Trigonal TiRuO3 from first principles

TiRuO3 was derived from BiRuO3 (R3m; itself made from BiFeO3 by substitution) by replacing Bi by Ti.

Method
The geometry is from PBEsol (VASP, 520 eV cutoff) under symmetry constraints. Values from the machine-learned potential SevenNet-0, r2SCAN (our DFT code) and LDA (our DFT code) follow a separate relaxation.

Computing times, on virtual CPUs of a shared Intel Xeon (Granite Rapids) server
Method | k-points | One run
PBEsol (VASP) | 10×10×10 | not given
LDA (our DFT code) | 10×10×10 | 19 s on 1 CPU
r2SCAN (our DFT code) | 10×10×10 | 37 s on 1 CPU
SevenNet-0 | n/a | under 1 s on 1 CPU
One run is the wall time to compute the 5-atom cell from scratch, at fixed geometry with those k-points, plus any analysis of its bands, orbitals and charges, which differs between methods.

The cell's proportions changed by 23% as it relaxed. A machine-learned potential finds that this structure, once disturbed, distorts and gains at least 517 meV per atom.

Structure
Trigonal, R3m (No. 160, hexagonal axes), with a = 5.434 Å, c = 7.731 Å
O 9b (0.3456, 0.1728, 0.068)
Ru 3a (0, 0, 0.923)
Ti 3a (0, 0, 0.601)

Properties
Band gap (eV): PBEsol gives 0.18, r2SCAN gives 0.64, LDA gives 0.21
Formation energy (eV/atom): PBEsol gives −1.485, SevenNet-0 gives −1.425, r2SCAN gives −1.603, LDA gives −1.679
Volume per atom (Å³): PBEsol gives 13.18, SevenNet-0 gives 14.23, r2SCAN gives 13.62, LDA gives 12.66

Stability
At 0 K, SevenNet-0 finds it unstable, with imaginary vibration at the zone centre (down to 140i cm⁻¹).